Relaxed structures: TaNb5

In TaNb5, every Ta atom was replaced by Cu, Hf or W. Each began in the structure of TaNb5, and the atoms and the lattice relaxed within its symmetry.

TaNb5 (Cmmm), relaxed in LDA (VASP):
{"group": "Cmmm", "cell": {"a": 4.599, "b": 9.827, "c": 4.617}, "sites": [["Nb", "2c", 0, 0.5, 0.5], ["Nb", "4i", 0, 0.3323, 0], ["Nb", "4j", 0, 0.1663, 0.5], ["Ta", "2a", 0, 0, 0]]}

TaNb5 (Cmmm), relaxed in mBEEF (VASP):
{"group": "Cmmm", "cell": {"a": 4.644, "b": 9.852, "c": 4.591}, "sites": [["Nb", "2c", 0, 0.5, 0.5], ["Nb", "4i", 0, 0.3323, 0], ["Nb", "4j", 0, 0.1663, 0.5], ["Ta", "2a", 0, 0, 0]]}

CuNb5 (Cmmm), relaxed in r2SCAN (our DFT code):
{"group": "Cmmm", "cell": {"a": 4.558, "b": 9.939, "c": 4.546}, "sites": [["Cu", "2a", 0, 0, 0], ["Nb", "2c", 0, 0.5, 0.5], ["Nb", "4i", 0, 0.3373, 0], ["Nb", "4j", 0, 0.1655, 0.5]]}

CuNb5 (Cmmm), relaxed in HSE06 (our DFT code):
{"group": "Cmmm", "cell": {"a": 4.529, "b": 9.982, "c": 4.528}, "sites": [["Cu", "2a", 0, 0, 0], ["Nb", "2c", 0, 0.5, 0.5], ["Nb", "4i", 0, 0.3382, 0], ["Nb", "4j", 0, 0.1663, 0.5]]}

HfNb5 (Cmmm), relaxed in LDA (VASP):
{"group": "Cmmm", "cell": {"a": 4.638, "b": 9.906, "c": 4.66}, "sites": [["Hf", "2a", 0, 0, 0], ["Nb", "2c", 0, 0.5, 0.5], ["Nb", "4i", 0, 0.3277, 0], ["Nb", "4j", 0, 0.1714, 0.5]]}

HfNb5 (Cmmm), relaxed in mBEEF (VASP):
{"group": "Cmmm", "cell": {"a": 4.651, "b": 9.944, "c": 4.687}, "sites": [["Hf", "2a", 0, 0, 0], ["Nb", "2c", 0, 0.5, 0.5], ["Nb", "4i", 0, 0.3263, 0], ["Nb", "4j", 0, 0.1723, 0.5]]}

HfNb5 (Cmmm), relaxed in r2SCAN (our DFT code):
{"group": "Cmmm", "cell": {"a": 4.704, "b": 10.04, "c": 4.737}, "sites": [["Hf", "2a", 0, 0, 0], ["Nb", "2c", 0, 0.5, 0.5], ["Nb", "4i", 0, 0.3258, 0], ["Nb", "4j", 0, 0.1726, 0.5]]}

HfNb5 (Cmmm), relaxed in HSE06 (our DFT code):
{"group": "Cmmm", "cell": {"a": 4.697, "b": 10.01, "c": 4.738}, "sites": [["Hf", "2a", 0, 0, 0], ["Nb", "2c", 0, 0.5, 0.5], ["Nb", "4i", 0, 0.3245, 0], ["Nb", "4j", 0, 0.1751, 0.5]]}

WNb5 (Cmmm), relaxed in PBEsol (our DFT code):
{"group": "Cmmm", "cell": {"a": 4.592, "b": 9.765, "c": 4.586}, "sites": [["Nb", "2c", 0, 0.5, 0.5], ["Nb", "4i", 0, 0.3356, 0], ["Nb", "4j", 0, 0.1634, 0.5], ["W", "2a", 0, 0, 0]]}

WNb5 (Cmmm), relaxed in r2SCAN (our DFT code):
{"group": "Cmmm", "cell": {"a": 4.627, "b": 9.86, "c": 4.627}, "sites": [["Nb", "2c", 0, 0.5, 0.5], ["Nb", "4i", 0, 0.3362, 0], ["Nb", "4j", 0, 0.1628, 0.5], ["W", "2a", 0, 0, 0]]}

WNb5 (Cmmm), relaxed in HSE06 (our DFT code):
{"group": "Cmmm", "cell": {"a": 4.622, "b": 9.796, "c": 4.617}, "sites": [["Nb", "2c", 0, 0.5, 0.5], ["Nb", "4i", 0, 0.3368, 0], ["Nb", "4j", 0, 0.1622, 0.5], ["W", "2a", 0, 0, 0]]}

HfNb5 (Cmmm), held on the lattice of TaNb5, relaxed in PBEsol (our DFT code):
{"group": "Cmmm", "cell": {"a": 4.62, "b": 9.865, "c": 4.622}, "sites": [["Hf", "2a", 0, 0, 0], ["Nb", "2c", 0, 0.5, 0.5], ["Nb", "4i", 0, 0.3276, 0], ["Nb", "4j", 0, 0.172, 0.5]]}

HfNb5 (Cmmm), held on the lattice of TaNb5, relaxed in r2SCAN (our DFT code):
{"group": "Cmmm", "cell": {"a": 4.661, "b": 9.959, "c": 4.664}, "sites": [["Hf", "2a", 0, 0, 0], ["Nb", "2c", 0, 0.5, 0.5], ["Nb", "4i", 0, 0.3268, 0], ["Nb", "4j", 0, 0.1724, 0.5]]}

HfNb5 (Cmmm), held on the lattice of TaNb5, relaxed in HSE06 (our DFT code):
{"group": "Cmmm", "cell": {"a": 4.674, "b": 9.877, "c": 4.654}, "sites": [["Hf", "2a", 0, 0, 0], ["Nb", "2c", 0, 0.5, 0.5], ["Nb", "4i", 0, 0.3259, 0], ["Nb", "4j", 0, 0.1752, 0.5]]}
